Crystal record: Cs3YV2O8 (P-3m1)

The starting structure is that of K3ScV2O8 (P-3m1), with K replaced by Cs, and Sc replaced by Y.

VASP relaxed the atoms and the lattice in PBE+U, with PBE PAW potentials (O, V_pv, Y_sv, Cs_sv), a 520 eV cutoff, Gaussian smearing of 0.05 eV, U = 3.25 eV on V d and 4×4×3 k-points along the computed cell's own vectors. r2SCAN was run once at that geometry, with no U, from the same starting spins. The spins are collinear and spin–orbit coupling is left out, so no moment has an orbital part. An atom's moment is the part within a sphere round it, so the atoms' moments needn't add up to the cell's.

Computing times, on virtual CPUs of a shared Intel Xeon server
Method | k-points | Work | Runs | Total CPU time
PBE+U (VASP) | 4×4×3 | 1 cell of 14 atoms, relaxed | 5 | 2 h
r2SCAN (VASP) | 4×4×3 | 1 cell of 14 atoms, fixed geometry | 1 | 15 min
A total includes any relaxation, mostly from another method's geometry, and further runs for band edges, spin states, other properties or references, whose cells and meshes can differ.

The PBE+U formation energy is against the pure elements, each relaxed by the same method but with no U on V. It includes the fitted corrections of Wang et al. (2021) that the Materials Project uses: −0.687 eV for each O and −1.700 eV for each V. In a test on known compounds, such values lay typically 0.05 eV per atom from measured enthalpies, and over 0.18 in one case of ten. It doesn't show whether the crystal is stable against other compounds.

The crystal is trigonal, P-3m1 (No. 164), with a = 6.166 Å, c = 8.487 Å. These and the sites are of the conventional cell, and the computed one has 14 atoms.

Element | Site | Position | Spin moment in PBE+U (μB) | Spin moment in r2SCAN (μB)
O | 2d | 1/3, 2/3, 0.0819 | 0.00 | 0.00
O | 6i | 0.1760, 0.3520, 0.3469 | 0.00 | 0.00
V | 2d | 1/3, 2/3, 0.2816 | 0.00 | 0.00
Y | 1b | 0, 0, 1/2 | 0.00 | 0.00
Cs | 2d | 2/3, 1/3, 0.2671 | 0.00 | 0.00
Cs | 1a | 0, 0, 0 | 0.00 | 0.00

Property | Method and value
Net spin moment of the 14-atom cell | PBE+U gives 0.00 μB, r2SCAN gives 0.00 μB
Formation energy | PBE+U gives −2.724 eV/atom
Volume | PBE+U gives 19.96 Å³ per atom

In PBE+U the state given has no atom with a moment of 0.1 μB or more, and a gap at the computed k-points. Its spins started with sizes of 3 μB on V. The crystal was first relaxed from a start with parallel spins, and two other patterns of signs were then tried at that geometry. Both ended with much the same moments as the first. An order that wasn't tried may lie lower. The relaxation kept the symmetry of the atoms and their starting spins. Any distortions of under 0.02 Å were then averaged out.